Relaxed structures: Co5Pd3Si2Ge2

In Co5Pd3Si2Ge2 at 4.5 GPa, every Si atom was replaced by Ga or Pb. Each began in the structure of Co5Pd3Si2Ge2, and the atoms and the lattice relaxed at 4.5 GPa within its symmetry.

Co5Pd3Ga2Ge2 (Pmm2), at 4.5 GPa, spin-polarized, relaxed in PBE:
{"group": "Pmm2", "cell": {"a": 4.083, "b": 5.206, "c": 7.23}, "sites": [["Co", "1b", 0, 0.5, 0.6728], ["Co", "1c", 0.5, 0, 0.833], ["Co", "1d", 0.5, 0.5, 0.1729], ["Co", "2g", 0, 0.2578, 0.992], ["Ga", "1a", 0, 0, 0.6807], ["Ga", "1d", 0.5, 0.5, 0.8484], ["Ge", "1b", 0, 0.5, 0.3253], ["Ge", "1c", 0.5, 0, 0.1378], ["Pd", "1a", 0, 0, 0.322], ["Pd", "2h", 0.5, 0.2522, 0.5116]]}

Co5Pd3Pb2Ge2 (Pmm2), at 4.5 GPa, spin-polarized, relaxed in PBE:
{"group": "Pmm2", "cell": {"a": 4.247, "b": 5.337, "c": 7.591}, "sites": [["Co", "1b", 0, 0.5, 0.6163], ["Co", "1c", 0.5, 0, 0.8733], ["Co", "1d", 0.5, 0.5, 0.1735], ["Co", "2g", 0, 0.25, 0.019], ["Ge", "1b", 0, 0.5, 0.3039], ["Ge", "1c", 0.5, 0, 0.1639], ["Pb", "1a", 0, 0, 0.6898], ["Pb", "1d", 0.5, 0.5, 0.8369], ["Pd", "1a", 0, 0, 0.3255], ["Pd", "2h", 0.5, 0.2529, 0.4895]]}
